Relaxed structures: CrCo2

Films of CrCo2 were cut with (001), (100), (110) or (101) faces. Each has the bulk's composition, and bare surfaces. Indices refer to the conventional cell of the ordered crystal (I4/mmm). On the cubic axes of the simpler crystal in which Cr and Co aren't told apart, (001) is of the type {100}, (100) is of the type {110}, (110) is of the type {100} and (101) is of the type {331}. The in-plane lattice was held at the bulk's, and all atoms relaxed.

The (001) surface of CrCo2 (I4/mmm), 10.3 Å film, relaxed in PBEsol (VASP) (doubtful):
6
Lattice="2.4414 0 0 0 2.4414 0 0 0 21.5992" pbc="T T F"
Co 0 0 6.577
Cr 1.221 1.221 8.202
Co 0 0 9.944
Co 1.221 1.221 11.656
Cr 0 0 13.398
Co 1.221 1.221 15.022

The (100) surface of CrCo2 (I4/mmm), 9.8 Å film, relaxed in PBEsol (VASP) (doubtful):
24
Lattice="10.3192 0 0 0 2.4414 0 0 0 21.5479" pbc="T T F"
Co 1.679 1.221 6.609
Co 8.641 1.221 6.609
Cr 5.16 1.221 6.692
Co 3.412 0 7.645
Co 6.908 0 7.645
Cr 0 0 7.712
Cr 5.16 1.221 8.915
Co 1.698 1.221 8.959
Co 8.621 1.221 8.959
Cr 0 0 10.174
Co 3.444 0 10.184
Co 6.875 0 10.184
Co 1.715 1.221 11.364
Cr 5.16 1.221 11.374
Co 8.604 1.221 11.364
Cr 0 0 12.633
Co 3.461 0 12.589
Co 6.858 0 12.589
Cr 5.16 1.221 13.836
Co 1.748 1.221 13.903
Co 8.571 1.221 13.903
Cr 0 0 14.856
Co 3.481 0 14.938
Co 6.838 0 14.938

The (110) surface of CrCo2 (I4/mmm), 10.4 Å film, relaxed in PBEsol (VASP) (doubtful):
18
Lattice="3.4527 0 0 -1.7264 5.1596 0 0 0 21.6346" pbc="T T F"
Cr 1.726 0 6.575
Co 0 1.694 6.566
Co 1.726 3.466 6.566
Cr 0 0 8.232
Co 1.726 1.707 8.204
Co 0 3.453 8.204
Cr 1.726 0 9.955
Co 0 1.711 9.96
Co 1.726 3.449 9.96
Cr 0 0 11.68
Co 1.726 1.711 11.674
Co 0 3.449 11.674
Cr 1.726 0 13.403
Co 0 1.707 13.431
Co 1.726 3.453 13.431
Cr 0 0 15.06
Co 1.726 1.694 15.069
Co 0 3.466 15.069

The (101) surface of CrCo2 (I4/mmm), 9.5 Å film, relaxed in PBEsol (VASP) (doubtful):
12
Lattice="2.4414 0 0 -1.2207 5.3021 0 0 0 21.7158" pbc="T T F"
Co 0 3.965 6.617
Cr 0 0.534 7.391
Co 1.221 2.493 7.997
Co 0 4.482 8.896
Cr 0 1.143 9.669
Co 1.221 3.066 10.484
Co 0 5.045 11.232
Cr 0 1.666 12.047
Co 1.221 3.629 12.82
Co 1.221 0.316 13.719
Cr 0 2.275 14.325
Co 1.221 4.146 15.099
